Magnetic moments of Ca2MnO4 (I41/acd)

The starting structure is Materials Project mp-19050.

Method
VASP relaxed the atoms and the lattice in PBE+U, with PBE PAW potentials (O, Ca_pv, Mn_pv), a 520 eV cutoff, Gaussian smearing of 0.05 eV, U = 3.9 eV on Mn d and 4×4×4 k-points along the computed cell's own vectors. r2SCAN was run once at that geometry, with no U, from the same starting spins. The spins are collinear and spin–orbit coupling is left out, so no moment has an orbital part. An atom's moment is the part within a sphere round it, so the atoms' moments needn't add up to the cell's. In a test, such moments on V to Ni lay typically 0.2 to 0.4 μB from measured ordered moments. In a test, a search of spin orders like the one below ended with antiparallel spins for three in four known antiferromagnets, and with parallel ones for seven in eight ferromagnets.

Computing times, on virtual CPUs of a shared server
Method | k-points | Work | Runs | Total CPU time
PBE+U (VASP) | 4×4×4 | 1 cell of 28 atoms, relaxed | 6 | 2.8 h
r2SCAN (VASP) | 4×4×4 | 1 cell of 28 atoms, fixed geometry | 1 | 56 min
A total includes any relaxation, mostly from another method's geometry, and further runs for band edges, spin states, other properties or references, whose cells and meshes can differ.

The PBE+U formation energy is against the pure elements, each relaxed by the same method but with no U on Mn. It includes the fitted corrections of Wang et al. (2021) that the Materials Project uses: −0.687 eV for each O and −1.668 eV for each Mn. In a test on known compounds, such values lay typically 0.05 eV per atom from measured enthalpies, and over 0.18 in one case of ten. It doesn't show whether the crystal is stable against other compounds.

Structure
The crystal is tetragonal (I41/acd). Its 28-atom cell in fractional coordinates:
a, b, c = 5.229, 5.229, 12.755 Å; α, β, γ = 101.83°, 78.17°, 90°
O 0.5807 0.4193 0.8386
O 0.9193 0.0807 0.1614
O 0.4193 0.5807 0.1614
O 0.0807 0.9193 0.8386
O 0.3307 0.1693 0.3386
O 0.6693 0.8307 0.6614
O 0.1693 0.3307 0.6614
O 0.8307 0.6693 0.3386
O 0.051 0.551 0.5
O 0.449 0.949 0.5
O 0.949 0.051 0.5
O 0.551 0.449 0.5
O 0.801 0.699 0
O 0.199 0.301 0
O 0.699 0.199 0
O 0.301 0.801 0
Ca 0.6753 0.3247 0.6493
Ca 0.8247 0.1753 0.3507
Ca 0.3247 0.6753 0.3507
Ca 0.1753 0.8247 0.6493
Ca 0.4253 0.0747 0.1493
Ca 0.5747 0.9253 0.8507
Ca 0.0747 0.4253 0.8507
Ca 0.9253 0.5747 0.1493
Mn 0 0 0
Mn 0.75 0.75 0.5
Mn 0.5 0.5 0
Mn 0.25 0.25 0.5

Spin moments in μB, in the same order of atoms:
PBE+U: 0.04 −0.04 0.04 −0.04 0.04 −0.04 0.04 −0.04 0.00 0.00 0.00 0.00 0.00 0.00 0.00 0.00 0.01 −0.01 0.01 −0.01 0.01 −0.01 0.01 −0.01 2.98 2.98 −2.98 −2.98
r2SCAN: 0.01 −0.01 0.01 −0.01 0.01 −0.01 0.01 −0.01 0.00 0.00 0.00 0.00 0.00 0.00 0.00 0.00 0.00 0.00 0.00 0.00 0.00 0.00 0.00 0.00 2.76 2.76 −2.76 −2.76

Results
Property | Method and value
Net spin moment of the 28-atom cell | PBE+U gives 0.00 μB, r2SCAN gives 0.00 μB
Formation energy | PBE+U gives −2.766 eV/atom
Volume | PBE+U gives 11.92 Å³ per atom

In PBE+U the state given has antiparallel spins that cancel, and a gap at the computed k-points. Its spins started with sizes of 5 μB on Mn. The crystal was first relaxed from a start with parallel spins, and two other patterns of signs were then tried at that geometry. The lower lay 11 meV per atom of Mn below the first state, so it was relaxed in its turn and is the one given. The first had parallel spins, with a net moment of 12.00 μB for this cell. An order that wasn't tried may lie lower. The relaxation kept the symmetry of the atoms and their starting spins. Any distortions of under 0.02 Å were then averaged out.

Experiment
The measured lattice constant a is 5.1868 Å at 300 K (Autret et al., 2004; one of 2 reports), while PBE+U gives 5.229 Å. The measured lattice constant c is 24.082 Å (Ebrahimizadeh Abrishami et al., 2016; one of 2 reports), while PBE+U gives 24.414 Å. The measured ordered moment of Mn is 2.6 μB at 2 K (Autret et al., 2004; it includes the orbital moment), while PBE+U gives 2.98 μB.